Relaxed structures: Sn2Si3C4Ge

Films of Sn2Si3C4Ge with (11-20) faces were cut to different thicknesses. Each has the bulk's composition, and bare surfaces. Indices refer to the conventional cell of the ordered crystal (R3m). The in-plane lattice was held at the bulk's, and all atoms relaxed.

Sn2Si3C4Ge (R3m), relaxed in PBEsol:
{"group": "R3m", "cell": {"a": 3.402, "c": 43.008}, "sites": [["C", "3a", 0, 0, 0.0034], ["C", "3a", 0, 0, 0.4056], ["C", "3a", 0, 0, 0.5997], ["C", "3a", 0, 0, 0.7951], ["Ge", "3a", 0, 0, 0.1992], ["Si", "3a", 0, 0, 0.2544], ["Si", "3a", 0, 0, 0.4487], ["Si", "3a", 0, 0, 0.8391], ["Sn", "3a", 0, 0, 0.0535], ["Sn", "3a", 0, 0, 0.6514]]}

The (11-20) surface of Sn2Si3C4Ge (R3m), 3.4 Å film, relaxed in PBEsol:
20
Lattice="14.4701 0.0001 0 -0.8001 5.8387 0 0 0 14.7013" pbc="T T F"
Ge 5.438 2.157 5.819
C 13.959 2.864 6.371
C 11.166 0.438 6.574
Sn 11.957 2.346 6.769
Sn 0.176 4.797 6.831
C 2.159 5.486 6.84
C 7.999 4.309 7.038
Si 9.482 0.112 7.136
Si 3.567 1.336 7.09
Si 6.263 3.889 7.288
Si 6.663 0.97 7.413
Si 9.082 3.032 7.566
Si 3.167 4.256 7.612
C 8.399 1.389 7.664
Sn 0.576 1.878 7.87
C 2.56 2.567 7.861
Sn 11.557 5.266 7.932
C 10.766 3.357 8.127
C 13.559 5.784 8.331
Ge 5.038 5.076 8.882

The (11-20) surface of Sn2Si3C4Ge (R3m), 5.1 Å film, relaxed in PBEsol:
30
Lattice="14.4701 0.0001 0 -0.8001 5.8387 0 0 0 16.4027" pbc="T T F"
Ge 5.636 1.466 5.809
C 11.179 0.478 6.338
C 13.968 2.965 6.292
Sn 11.916 2.461 6.461
Sn -0.066 5.06 6.494
Si 6.499 3.508 6.759
Si 9.521 0.071 6.872
C 8.216 4.131 6.856
Si 3.5 1.448 6.982
C 1.9 5.634 7.402
C 14.196 0.136 8.201
C 8.66 1.222 8.201
Si 6.74 1.313 8.201
Sn 0.294 2.244 8.201
C 2.539 2.562 8.201
Si 9.115 3.138 8.201
C 10.941 3.402 8.201
Si 2.947 4.342 8.201
Ge 5.21 4.884 8.201
Sn 11.323 5.512 8.201
C 1.9 5.634 9.001
Si 3.5 1.448 9.421
Si 9.521 0.071 9.53
C 8.216 4.131 9.547
Si 6.499 3.508 9.644
Sn 11.916 2.461 9.941
Sn -0.066 5.06 9.908
C 11.179 0.478 10.065
C 13.968 2.965 10.111
Ge 5.636 1.466 10.594

The (11-20) surface of Sn2Si3C4Ge (R3m), 6.8 Å film, relaxed in PBEsol:
40
Lattice="14.4701 0.0001 0 -0.8001 5.8387 0 0 0 18.104" pbc="T T F"
Ge 5.686 1.531 5.706
C 13.952 2.872 6.231
C 11.162 0.482 6.406
Sn 11.872 2.46 6.544
Sn 0.108 4.873 6.599
Si 6.446 3.595 6.668
C 8.125 4.222 6.931
C 2.129 5.456 6.856
Si 9.495 0.126 6.986
Si 3.528 1.323 7.011
Si 6.73 1.225 7.969
Sn 0.369 2.105 8.076
Sn 11.401 5.501 8.112
C 14.319 0.032 8.174
C 8.631 1.281 8.179
C 2.571 2.463 8.186
Si 9.004 3.214 8.209
C 10.856 3.443 8.183
Si 2.803 4.436 8.235
Ge 5.146 4.829 8.19
Si 9.404 0.295 9.895
C 11.256 0.523 9.921
Si 3.203 1.516 9.869
Ge 5.546 1.909 9.914
C 13.919 2.952 9.93
C 8.231 4.201 9.925
C 2.171 5.383 9.918
Sn 11.801 2.582 9.992
Sn -0.031 5.024 10.028
Si 6.33 4.144 10.135
Si 9.095 3.046 11.118
Si 3.128 4.242 11.093
C 8.525 1.303 11.173
C 2.529 2.536 11.248
Si 6.846 0.676 11.436
Sn 0.508 1.954 11.505
Sn 11.472 5.379 11.56
C 10.762 3.401 11.698
C 13.552 5.791 11.873
Ge 5.286 4.451 12.398
